Crystal record: Li4Zn3CdAs4 (P-43m)

Li4Zn3CdAs4 was derived from LiCdAs (F-43m) by replacing 75% of the Cd by Zn in an ordered pattern.

Method
We optimised the atoms and lattice with plane-wave PBE in GPAW, keeping the symmetry. For comparison we relaxed it with PBE+D3(BJ)+U (VASP; U = 7.5 eV on Zn d).

Computing times, on virtual CPUs of a shared server
Method | k-points | One run
PBE (GPAW) | 4×4×4 | 2.8 min on 2 CPUs
PBE+D3(BJ)+U (VASP) | 4×4×4 | not given
rSCAN (GPAW) | 4×4×4 | 8.4 min on 2 CPUs
One run is the wall time to compute the 12-atom cell from scratch, at fixed geometry with those k-points, plus any analysis of its bands, orbitals and charges, which differs between methods.

Structure
The crystal is cubic (P-43m). Its primitive cell in JSON:
{"lattice_angstrom": [[0.0, 0.0, -6.0637], [0.0, -6.0637, 0.0], [-6.0637, 0.0, 0.0]], "species": ["Li", "Li", "Li", "Li", "As", "As", "As", "As", "Zn", "Zn", "Zn", "Cd"], "fractional": [[0.5, 0.5, 0.5], [0.5, 0.0, 0.0], [0.0, 0.5, 0.0], [0.0, 0.0, 0.5], [0.2421, 0.2421, 0.2579], [0.2421, 0.7579, 0.7421], [0.7579, 0.2421, 0.7421], [0.7579, 0.7579, 0.2579], [0.0, 0.0, 0.0], [0.0, 0.5, 0.5], [0.5, 0.0, 0.5], [0.5, 0.5, 0.0]]}

Properties
Band gap (eV): PBE gives 0.34, PBE+D3(BJ)+U gives 0.94
Formation energy (eV/atom): PBE gives −0.503
Volume per atom (Å³): PBE gives 18.58, PBE+D3(BJ)+U gives 17.29
Bulk modulus (GPa): PBE gives 53, PBE+D3(BJ)+U gives 60

In PBE the gap is direct in this ordered cell; the valence edge is mainly As p; the conduction edge is mainly As s and Zn s.

Stability
At 0 K, PBE finds no imaginary vibration at the zone centre. Its PBE energy of mixing from LiCdAs and LiZnAs in the F-43m structure is +6 meV/atom.